Relaxed structures: Ca2FeSbO6

One point defect at a time was put into Ca2FeSbO6: Ca vacancy; Fe vacancy; He interstitial. The perfect cell has 40 atoms. Its lattice was held, and the atoms relaxed.

Ca2FeSbO6 (P21/c), spin-polarized, not the ground state, relaxed in HSE06:
{"group": "P2_1/c", "cell": {"a": 5.423, "b": 5.547, "c": 9.431, "beta": 124.96}, "sites": [["Ca", "4e", 0.2378, 0.0482, 0.7495], ["Fe", "2a", 0, 0, 0], ["O", "4e", 0.1613, 0.2032, 0.4541], ["O", "4e", 0.2522, 0.7091, 0.4527], ["O", "4e", 0.3418, 0.0277, 0.2527], ["Sb", "2d", 0.5, 0, 0.5]]}

Ca2FeSbO6 (P21/c), spin-polarized, not the ground state, relaxed in PBEsol:
{"group": "P2_1/c", "cell": {"a": 5.413, "b": 5.56, "c": 9.413, "beta": 124.86}, "sites": [["Ca", "4e", 0.236, 0.0525, 0.7494], ["Fe", "2a", 0, 0, 0], ["O", "4e", 0.1543, 0.2027, 0.4512], ["O", "4e", 0.2507, 0.7056, 0.4502], ["O", "4e", 0.3454, 0.0302, 0.251], ["Sb", "2d", 0.5, 0, 0.5]]}

A neutral Ca vacancy in Ca2FeSbO6 (P21/c), 40-atom cell, spin-polarized, not the ground state, relaxed in HSE06:
39
Lattice="5.4229 5.5468 -0.0013 -5.4229 5.5468 0.0013 -5.4015 0 7.7307" pbc="T T T"
Fe -0.005 0.025 0.03
Sb 2.699 2.79 0.023
Fe 0.01 5.451 0.038
O -1.173 1.581 0.157
O -1.688 4.458 0.165
O 3.796 4.375 0.401
O -1.172 7.19 0.377
O -3.142 2.662 1.907
Ca -2.634 5.766 1.89
Ca 2.777 5.85 1.914
Ca -0.016 8.504 1.924
O -4.955 5.328 1.975
O 0.432 5.6 1.96
O -3.116 8.184 2.083
O -1.218 1.453 3.542
O -1.659 9.866 3.51
O -1.637 4.493 3.599
O -1.203 7.241 3.563
Fe -2.62 2.779 3.833
Sb 0.041 5.435 3.844
Fe -2.692 8.318 3.816
Sb -5.387 5.559 3.86
O -3.92 1.162 4.211
O -4.315 3.961 4.228
O -3.782 6.762 4.233
O -4.19 9.454 4.294
O -2.232 8.457 5.68
Ca -5.33 2.481 5.797
O -2.217 2.891 5.829
Ca -8.155 5.331 5.803
Ca -2.717 5.304 5.817
O -0.396 5.613 5.751
O -5.831 5.696 5.762
Ca -5.326 8.041 5.866
O -4.214 3.951 7.334
O -3.81 6.746 7.37
O -4.268 9.45 7.392
O -9.207 6.724 7.451
Sb -8.087 2.783 7.727

A neutral Ca vacancy in Ca2FeSbO6 (P21/c), 40-atom cell, spin-polarized, not the ground state, relaxed in PBEsol:
39
Lattice="5.4126 5.5602 0.0033 -5.4126 5.5602 -0.0033 -5.3846 0 7.7211" pbc="T T T"
Fe -0.013 0.026 0.02
Sb -2.683 2.793 -0.001
Sb 2.674 2.801 0.038
Fe 0.005 5.478 0.027
O -1.148 1.563 0.205
O -1.688 4.5 0.201
O 3.783 4.415 0.405
O -1.147 7.205 0.378
O -3.166 2.644 1.92
O -4.922 5.38 1.928
O 0.466 5.534 1.878
Ca -2.626 5.823 1.914
Ca -0.054 8.574 1.942
Ca 2.791 5.878 1.951
O -3.077 8.211 2.065
O -1.119 7.183 3.539
O -1.572 9.987 3.497
O -1.187 1.594 3.618
O -1.675 4.483 3.595
Fe -2.615 2.784 3.838
Sb 0.022 5.474 3.816
Fe -2.71 8.335 3.833
Sb -5.381 5.559 3.857
O -3.829 1.131 4.175
O -4.283 3.897 4.195
O -3.803 6.701 4.249
O -4.196 9.496 4.301
O -2.211 8.47 5.694
Ca -5.309 2.456 5.755
O -2.209 2.921 5.821
Ca -8.155 5.312 5.783
Ca -2.718 5.297 5.801
O -0.399 5.645 5.777
O -5.837 5.689 5.814
Ca -5.325 8.045 5.831
O -4.246 3.971 7.281
O -3.805 6.746 7.342
O -9.203 6.728 7.397
O -4.285 9.485 7.373

A neutral Ca vacancy in Ca2FeSbO6 (P21/c), 40-atom cell, spin-polarized, not the ground state, relaxed in r2SCAN:
39
Lattice="5.4267 5.5571 0.0004 -5.4267 5.5571 -0.0004 -5.4028 0 7.7356" pbc="T T T"
Fe -0.007 0.024 0.03
Sb 2.694 2.795 0.031
Fe 0.009 5.462 0.036
O -1.161 1.586 0.168
O -1.693 4.476 0.171
O 3.792 4.393 0.404
O -1.168 7.206 0.383
O -3.153 2.666 1.91
O 0.444 5.598 1.947
Ca -2.636 5.784 1.896
Ca 2.782 5.868 1.924
Ca -0.024 8.531 1.931
O -4.952 5.341 1.967
O -3.122 8.202 2.078
O -1.205 1.483 3.543
O -1.648 9.894 3.509
O -1.646 4.497 3.6
O -1.187 7.235 3.563
Fe -2.617 2.784 3.836
Sb 0.033 5.459 3.84
Fe -2.698 8.334 3.825
Sb -5.397 5.565 3.861
O -3.904 1.157 4.212
O -4.314 3.963 4.234
O -3.781 6.773 4.239
O -4.187 9.472 4.301
O -2.223 8.47 5.691
Ca -5.326 2.476 5.797
O -2.218 2.897 5.833
Ca -8.166 5.335 5.805
Ca -2.721 5.303 5.818
O -0.394 5.616 5.763
O -5.841 5.71 5.772
Ca -5.334 8.055 5.862
O -4.23 3.957 7.328
O -9.213 6.729 7.447
O -3.806 6.752 7.368
O -4.279 9.466 7.393
Sb -8.091 2.789 7.73

A neutral Fe vacancy in Ca2FeSbO6 (P21/c), 40-atom cell, spin-polarized, not the ground state, relaxed in HSE06:
39
Lattice="5.4229 5.5468 -0.0013 -5.4229 5.5468 0.0013 -5.4015 0 7.7307" pbc="T T T"
Fe -0.005 5.543 0.008
Fe -0.036 11.055 0.021
Sb -2.693 8.307 0.142
O -1.127 1.619 0.29
O -1.454 4.529 0.326
O 3.81 4.35 0.533
O -1.023 7.14 0.469
O -3.023 2.789 1.713
O 0.515 5.482 1.813
Ca -2.714 5.694 1.948
O -3.325 8.088 1.938
Ca -0.294 3.017 2.008
O -4.972 5.339 1.975
Ca 2.805 6.018 2.097
Ca 0.172 8.533 2.09
O -1.497 4.468 3.475
O -1.183 7.272 3.528
O -6.463 7.066 3.622
O -1.718 9.937 3.591
Sb -0.029 5.555 3.85
Sb -5.409 5.545 3.896
Fe -2.719 8.33 3.859
O 1.479 6.635 4.087
O -4.272 9.377 4.143
O -3.727 6.724 4.228
O -4.418 4.014 4.286
Ca -2.771 5.073 5.649
Ca -5.552 8.136 5.701
Ca -5.171 2.469 5.778
Ca -8.205 5.395 5.75
O -0.469 5.606 5.773
O -2.09 8.543 5.803
O -5.905 5.776 5.937
O -2.343 2.874 6.018
O -4.233 9.475 7.233
O -3.835 6.624 7.272
O -4.381 4.036 7.399
O -9.222 6.698 7.437
Sb -2.728 8.238 7.576

A neutral Fe vacancy in Ca2FeSbO6 (P21/c), 40-atom cell, spin-polarized, not the ground state, relaxed in PBEsol:
39
Lattice="5.4126 5.5602 0.0033 -5.4126 5.5602 -0.0033 -5.3846 0 7.7211" pbc="T T T"
Fe -0.004 5.56 0.006
Fe -0.035 11.089 0.019
Sb -2.698 8.342 0.132
O -1.108 1.615 0.304
O -1.479 4.521 0.325
O 3.824 4.379 0.548
O -1.021 7.145 0.499
O -3.046 2.769 1.74
O 0.537 5.458 1.82
O -4.938 5.358 1.949
Ca -2.693 5.738 1.934
Ca -0.289 3.043 2.003
O -3.331 8.105 1.96
Ca 2.804 6.044 2.102
Ca 0.142 8.589 2.069
O -1.516 4.479 3.467
O -1.184 7.319 3.515
O -1.03 1.551 3.603
O -1.716 9.974 3.571
Sb -0.02 5.568 3.834
Sb -5.397 5.559 3.894
Fe -2.71 8.349 3.853
O -3.91 1.094 4.106
O -3.703 6.734 4.24
O -4.251 9.378 4.155
O -4.396 4.003 4.274
Ca -2.766 5.077 5.642
Ca -8.187 5.388 5.74
Ca -5.51 8.123 5.7
Ca -5.153 2.462 5.762
O -0.482 5.638 5.78
O -2.074 8.568 5.773
O -5.909 5.789 5.928
O -2.307 2.871 5.988
O -4.248 9.509 7.217
O -3.837 6.635 7.256
O -4.36 4.025 7.371
O -9.208 6.697 7.417
Sb -2.705 8.287 7.584

A neutral Fe vacancy in Ca2FeSbO6 (P21/c), 40-atom cell, spin-polarized, not the ground state, relaxed in r2SCAN:
39
Lattice="5.4267 5.5571 0.0004 -5.4267 5.5571 -0.0004 -5.4028 0 7.7356" pbc="T T T"
Fe -0.003 5.556 0.006
Fe -0.035 11.079 0.019
Sb -2.707 8.327 0.134
O -1.123 1.622 0.296
O -1.476 4.522 0.32
O 3.815 4.359 0.533
O -1.024 7.146 0.473
O -3.033 2.792 1.733
O 0.516 5.476 1.822
Ca -2.713 5.71 1.948
O -3.332 8.101 1.945
Ca -0.29 3.028 2.014
O -4.973 5.358 1.967
Ca 2.809 6.035 2.095
Ca 0.16 8.563 2.081
O -1.507 4.474 3.484
O -1.182 7.291 3.525
O -1.04 1.535 3.626
O -1.711 9.968 3.587
Sb -0.026 5.565 3.846
Sb -5.413 5.556 3.899
Fe -2.719 8.345 3.859
O 1.488 6.654 4.095
O -4.272 9.393 4.15
O -3.731 6.73 4.239
O -4.414 4.013 4.282
Ca -2.771 5.08 5.654
Ca -8.207 5.405 5.746
Ca -5.541 8.144 5.71
Ca -5.173 2.467 5.772
O -0.469 5.62 5.78
O -2.091 8.556 5.799
O -5.905 5.781 5.94
O -2.335 2.865 6.008
O -4.244 9.495 7.242
O -3.836 6.636 7.292
O -4.375 4.03 7.4
O -9.228 6.703 7.436
Sb -2.713 8.281 7.595

A neutral He interstitial in Ca2FeSbO6 (P21/c), 40-atom cell, spin-polarized, not the ground state, relaxed in HSE06:
41
Lattice="5.4229 5.5468 -0.0013 -5.4229 5.5468 0.0013 -5.4015 0 7.7307" pbc="T T T"
Sb -2.71 8.298 0.01
O -1.11 1.674 0.256
O 3.774 4.386 0.322
O -1.616 4.408 0.414
O -1.117 7.192 0.365
O -3.166 2.607 1.894
Ca -0.053 3.042 1.892
O -4.944 5.403 1.942
O 0.485 5.408 1.927
Ca 2.776 5.817 1.882
O -3.178 8.168 1.909
Ca -0.04 8.586 1.929
Ca -2.656 5.822 1.967
O -1.076 1.62 3.469
O -1.598 4.422 3.526
O -1.057 7.174 3.549
O -1.572 9.985 3.459
Fe -2.694 2.742 3.816
Sb 0.014 5.53 3.841
Sb -5.412 5.56 3.848
Fe -2.707 8.377 3.853
O -4.345 9.437 4.124
O -3.821 1.12 4.169
O -4.338 3.92 4.219
O -3.809 6.663 4.204
He -1.987 6.783 5.656
Ca -5.359 2.492 5.789
O -2.235 2.827 5.81
Ca -2.891 5.07 5.781
Ca -8.173 5.405 5.79
O -0.316 5.539 5.77
O -5.866 5.724 5.765
Ca -5.331 8.093 5.785
O -2.232 8.74 5.814
O -3.755 6.718 7.325
O -4.285 3.882 7.358
O -9.207 6.7 7.397
O -4.317 9.417 7.445
Sb -8.11 2.813 7.706
Fe -5.411 5.569 7.723
Fe -5.403 11.071 7.71

A neutral He interstitial in Ca2FeSbO6 (P21/c), 40-atom cell, spin-polarized, not the ground state, relaxed in PBEsol:
41
Lattice="5.4126 5.5602 0.0033 -5.4126 5.5602 -0.0033 -5.3846 0 7.7211" pbc="T T T"
Sb -2.706 8.319 0.008
O -1.089 1.677 0.281
O 3.766 4.414 0.345
O -1.616 4.438 0.433
O -1.094 7.211 0.391
O -3.19 2.606 1.901
Ca -0.061 3.072 1.886
O -4.903 5.396 1.922
O 0.519 5.403 1.914
Ca 2.786 5.858 1.878
O -3.2 8.178 1.919
Ca -0.049 8.629 1.93
Ca -2.641 5.862 1.967
O -1.069 1.64 3.441
O -1.589 10.012 3.43
O -1.613 4.433 3.502
O -1.052 7.208 3.531
Fe -2.686 2.749 3.808
Sb 0.017 5.543 3.836
Sb -5.397 5.573 3.841
Fe -2.699 8.406 3.847
O -4.337 9.441 4.146
O -3.793 1.123 4.187
O -4.335 3.909 4.232
O -3.778 6.676 4.217
He -2.004 6.803 5.652
Ca -5.33 2.471 5.782
O -2.198 2.843 5.791
Ca -2.876 5.069 5.769
Ca -8.164 5.397 5.784
O -0.338 5.557 5.782
O -5.878 5.755 5.77
Ca -5.31 8.084 5.777
O -2.172 8.774 5.795
O -4.292 3.888 7.327
O -3.738 6.715 7.3
O -9.183 6.7 7.369
O -4.318 9.437 7.401
Sb -8.085 2.822 7.69
Fe -5.391 5.584 7.711
Fe -5.388 11.095 7.7

A neutral He interstitial in Ca2FeSbO6 (P21/c), 40-atom cell, spin-polarized, not the ground state, relaxed in r2SCAN:
41
Lattice="5.4267 5.5571 0.0004 -5.4267 5.5571 -0.0004 -5.4028 0 7.7356" pbc="T T T"
Sb -2.714 8.313 0.01
O -1.106 1.677 0.261
O 3.775 4.399 0.327
O -1.62 4.424 0.418
O -1.112 7.207 0.372
O -3.176 2.612 1.897
Ca -0.056 3.055 1.89
O -4.94 5.412 1.938
O 0.494 5.417 1.924
Ca 2.783 5.837 1.883
O -3.187 8.185 1.914
Ca -0.043 8.61 1.933
Ca -2.655 5.843 1.969
O -1.072 1.629 3.467
O -1.606 4.43 3.524
O -1.056 7.192 3.55
O -1.579 10.006 3.455
Fe -2.695 2.747 3.817
Sb 0.015 5.539 3.843
Sb -5.413 5.57 3.85
Fe -2.708 8.396 3.857
O -4.349 9.448 4.132
O -3.818 1.121 4.177
O -4.345 3.919 4.225
O -3.8 6.672 4.214
He -1.992 6.799 5.661
Ca -5.358 2.486 5.792
O -2.23 2.827 5.81
Ca -2.884 5.074 5.782
Ca -8.178 5.411 5.794
O -0.324 5.543 5.779
O -5.874 5.737 5.773
Ca -5.333 8.1 5.789
O -2.216 8.762 5.814
O -3.751 6.724 7.323
O -4.294 3.886 7.358
O -9.213 6.707 7.4
O -4.323 9.433 7.441
Sb -8.113 2.82 7.708
Fe -5.41 5.58 7.726
Fe -5.406 11.09 7.716
